Computed properties of MgBe2PN (C2/m)

This crystal was built from MgBe2As2 (P-3m1) by replacing As by N, then replacing 50% of the N by P in an ordered pattern.

Method
Structure relaxed by PBEsol in the program VASP. Relaxed separately: the machine-learned potential PET-OMAD-S.

Computing times, on virtual CPUs of a shared server
Method | k-points | One run
PBEsol (VASP) | 11×11×11 | 5 min on 2 CPUs
PET-OMAD-S | n/a | under 1 s on 1 CPU
One run is the wall time to compute the 10-atom cell from scratch, at fixed geometry with those k-points, plus any analysis of its bands, orbitals and charges, which differs between methods.

The formation energy's elemental references include orthorhombic P.

Properties
Method | Band gap (eV) | Formation energy (eV/atom) | Volume per atom (Å³)
PBEsol | 0.21 | −0.598 | 10.71
PET-OMAD-S | n/a | −0.592 | 10.75

The PBEsol gap is so narrow that the bands may be crossed or inverted.

Stability
At 0 K, PET-OMAD-S finds almost no stiffness against one strain. Its PBEsol energy of mixing from MgBe2N2 and MgBe2P2 in the P-3m1 structure is +236 meV/atom.

Structure
The crystal is monoclinic (C2/m). Its primitive cell in POSCAR format:
MgBe2PN
1.0
-3.2936 0 0
0 5.7571 -0.2522
-1.6468 -2.6279 -5.5345
Be Mg P N
4 2 2 2
Direct
0.6909 0.947 0.6181
0.1787 0.5309 0.6426
0.3213 0.9691 0.3574
0.8091 0.553 0.3819
0.997 0.973 0.006
0.503 0.527 0.994
0.1353 0.1928 0.7293
0.3647 0.3072 0.2707
0.6397 0.7004 0.7206
0.8603 0.7996 0.2794

Mg has 1 N at 2.26 and 3 P at 2.48 to 2.57 Å.